Relaxed structures: HfZr2TiN2

In HfZr2TiN2, every Ti atom was replaced by Si, V or Ru. Each began in the structure of HfZr2TiN2, and the atoms and the lattice relaxed within its symmetry.

HfZr2VN2 (Amm2), held on the lattice of HfZr2TiN2, relaxed in PBEsol (VASP):
{"group": "Amm2", "cell": {"a": 3.197, "b": 7.618, "c": 7.215}, "sites": [["Hf", "2a", 0, 0, 0.3003], ["N", "2a", 0, 0, 0.9873], ["N", "2b", 0.5, 0, 0.5175], ["V", "2a", 0, 0, 0.6996], ["Zr", "4e", 0.5, 0.2065, 0.9976]]}
